Relaxed structures: IrN2

Films of IrN2 with (010) faces were cut to different thicknesses. Each has the bulk's composition, and bare surfaces. The in-plane lattice was held at the bulk's, and all atoms relaxed.

The (010) surface of IrN2 (P21/c), 4.9 Å film, relaxed in r2SCAN (VASP):
12
Lattice="4.8941 0.0081 0 -1.5051 4.6149 0 0 0 16.4004" pbc="T T F"
N 1.251 0.866 6.312
Ir 3.2 1.038 6.318
N 0.245 1.588 6.313
N 3.144 3.035 6.313
Ir 0.189 3.585 6.318
N 2.138 3.757 6.312
N 3.698 0.87 10.088
Ir 0.753 1.034 10.083
N 2.692 1.592 10.088
N 0.697 3.031 10.088
Ir 2.636 3.589 10.083
N -0.309 3.753 10.088

The (010) surface of IrN2 (P21/c), 4.9 Å film, relaxed in PBEsol (VASP):
12
Lattice="4.8706 0.0001 0 -1.5054 4.5904 0 0 0 16.4004" pbc="T T F"
N 1.245 0.858 6.271
Ir 3.185 1.03 6.276
N 0.235 1.582 6.271
N 3.13 3.009 6.271
Ir 0.181 3.561 6.276
N 2.12 3.732 6.271
N 3.68 0.858 10.129
Ir 0.749 1.03 10.125
N 2.67 1.582 10.13
N 0.695 3.009 10.13
Ir 2.616 3.561 10.125
N -0.315 3.732 10.129

The (010) surface of IrN2 (P21/c), 7.3 Å film, relaxed in r2SCAN (VASP):
18
Lattice="4.8941 0.0081 0 -1.5051 4.6149 0 0 0 18.8418" pbc="T T F"
N 2.214 3.714 6.518
N 0.317 1.518 6.606
Ir 3.229 1.043 6.98
Ir 0.22 3.545 6.982
N 1.189 0.882 7.403
N 3.067 3.122 7.353
N 3.656 0.87 8.955
N 0.634 3.117 9.009
Ir 0.753 1.092 9.422
Ir 2.636 3.531 9.42
N 2.755 1.506 9.833
N -0.267 3.753 9.887
N 2.2 3.741 11.438
N 0.322 1.501 11.489
Ir 3.169 1.078 11.86
Ir 0.16 3.58 11.861
N 3.072 3.105 12.236
N 1.175 0.909 12.324

The (010) surface of IrN2 (P21/c), 7.3 Å film, relaxed in PBEsol (VASP):
18
Lattice="4.8706 0.0001 0 -1.5054 4.5904 0 0 0 18.8418" pbc="T T F"
N 2.183 3.702 6.537
N 0.294 1.526 6.629
Ir 3.203 1.042 6.988
Ir 0.204 3.534 6.993
N 1.176 0.883 7.411
N 3.044 3.104 7.363
N 3.635 0.861 8.951
N 0.628 3.093 9.012
Ir 0.748 1.082 9.423
Ir 2.617 3.508 9.418
N 2.738 1.497 9.83
N -0.27 3.729 9.891
N 2.189 3.708 11.431
N 0.322 1.486 11.479
Ir 3.161 1.057 11.848
Ir 0.163 3.548 11.854
N 3.071 3.065 12.213
N 1.182 0.889 12.304

The (010) surface of IrN2 (P21/c), 9.8 Å film, relaxed in r2SCAN (VASP):
24
Lattice="4.8941 0.0081 0 -1.5051 4.6149 0 0 0 21.2833" pbc="T T F"
N 2.214 3.715 6.511
N 0.303 1.526 6.61
Ir 3.22 1.045 6.984
Ir 0.213 3.529 6.985
N 1.179 0.873 7.418
N 3.051 3.124 7.382
N 3.638 0.883 8.933
N 0.632 3.132 8.981
Ir 0.751 1.091 9.409
Ir 2.653 3.538 9.407
N 2.744 1.517 9.809
N -0.265 3.766 9.865
N 2.182 3.77 11.419
N 0.297 1.513 11.474
Ir 3.198 1.095 11.875
Ir 0.206 3.534 11.876
N 3.079 3.136 12.302
N 1.191 0.879 12.351
N 3.626 0.878 13.865
N 0.604 3.12 13.901
Ir 0.773 1.041 14.299
Ir 2.66 3.533 14.299
N 2.75 1.53 14.673
N -0.233 3.711 14.773

The (010) surface of IrN2 (P21/c), 9.8 Å film, relaxed in PBEsol (VASP):
24
Lattice="4.8706 0.0001 0 -1.5054 4.5904 0 0 0 21.2833" pbc="T T F"
N 2.191 3.693 6.532
N 0.286 1.525 6.644
Ir 3.2 1.038 7
Ir 0.205 3.511 7.001
N 1.174 0.869 7.433
N 3.034 3.101 7.4
N 3.624 0.868 8.939
N 0.63 3.107 8.993
Ir 0.749 1.081 9.419
Ir 2.635 3.508 9.414
N 2.731 1.502 9.818
N -0.268 3.741 9.876
N 2.167 3.741 11.407
N 0.295 1.502 11.465
Ir 3.185 1.081 11.864
Ir 0.2 3.508 11.87
N 1.189 0.868 12.344
N 3.065 3.107 12.291
N 3.609 0.869 13.85
N 0.598 3.101 13.884
Ir 0.765 1.038 14.284
Ir 2.64 3.511 14.282
N 2.721 1.525 14.639
N -0.244 3.693 14.751
